Relaxed structures: Co2NiSi6

The Co and Ni atoms of Co2NiSi6 were arranged in different patterns on the sites that they share. All patterns used one cell of 18 atoms with 6 of these sites, and the atoms and the lattice relaxed.

Co2NiSi6 (C2/m), Immm order, relaxed in PBEsol (VASP):
{"group": "C2/m", "cell": {"a": 6.523, "b": 11.279, "c": 3.769, "beta": 125.21}, "sites": [["Co", "4g", 0, 0.3337, 0], ["Ni", "2a", 0, 0, 0], ["Si", "4i", 0.2471, 0.5, 0.2476], ["Si", "8j", 0.2475, 0.3314, 0.7469]]}

Co2NiSi6 (C2/c), relaxed in PBEsol (VASP):
{"group": "C2/c", "cell": {"a": 6.523, "b": 11.279, "c": 6.531, "beta": 109.4}, "sites": [["Co", "4e", 0, 0.0833, 0.75], ["Co", "4e", 0, 0.251, 0.25], ["Ni", "4e", 0, 0.4171, 0.75], ["Si", "8f", 0.1211, 0.0839, 0.1234], ["Si", "8f", 0.1259, 0.2488, 0.6235], ["Si", "8f", 0.128, 0.4154, 0.126]]}

Co2NiSi6 (C2/m), C2/m order, relaxed in PBEsol (VASP):
{"group": "C2/m", "cell": {"a": 6.522, "b": 11.277, "c": 6.535, "beta": 109.39}, "sites": [["Co", "2a", 0, 0, 0], ["Co", "2d", 0, 0.5, 0.5], ["Co", "4h", 0, 0.1673, 0.5], ["Ni", "4g", 0, 0.3335, 0], ["Si", "4i", 0.1248, 0, 0.376], ["Si", "4i", 0.1268, 0.5, 0.8707], ["Si", "8j", 0.1224, 0.1653, 0.8707], ["Si", "8j", 0.127, 0.3338, 0.3787]]}
